Relaxed structures: CoCu2Al

In CoCu2Al, every Co atom was replaced by Ni or Ag. Each began in the structure of CoCu2Al, and the atoms and the lattice relaxed within its symmetry.

AgCu2Al (R3m), held on the lattice of CoCu2Al, relaxed in PBEsol (VASP):
{"group": "R3m", "cell": {"a": 2.606, "c": 24.09}, "sites": [["Ag", "3a", 0, 0, 0.7512], ["Al", "3a", 0, 0, 0.9948], ["Cu", "3a", 0, 0, 0.249], ["Cu", "3a", 0, 0, 0.505]]}
